Relaxed structures: Hf2S

One point defect at a time was put into Hf2S: S vacancy; Hf vacancy; C interstitial. The perfect cell has 24 atoms. Its lattice was held, and the atoms relaxed.

A neutral C interstitial in Hf2S (P63/mmc), 24-atom cell, relaxed in PBEsol (VASP):
{"group": "P-3m1", "cell": {"a": 6.684, "c": 11.658}, "sites": [["C", "1a", 0, 0, 0], ["Hf", "2d", "1/3", "2/3", 0.6031], ["Hf", "2d", "1/3", "2/3", 0.899], ["Hf", "6i", 0.162, 0.324, 0.1033], ["Hf", "6i", 0.1685, 0.337, 0.4016], ["S", "2c", 0, 0, 0.2587], ["S", "6i", 0.0013, 0.5006, 0.2504]]}
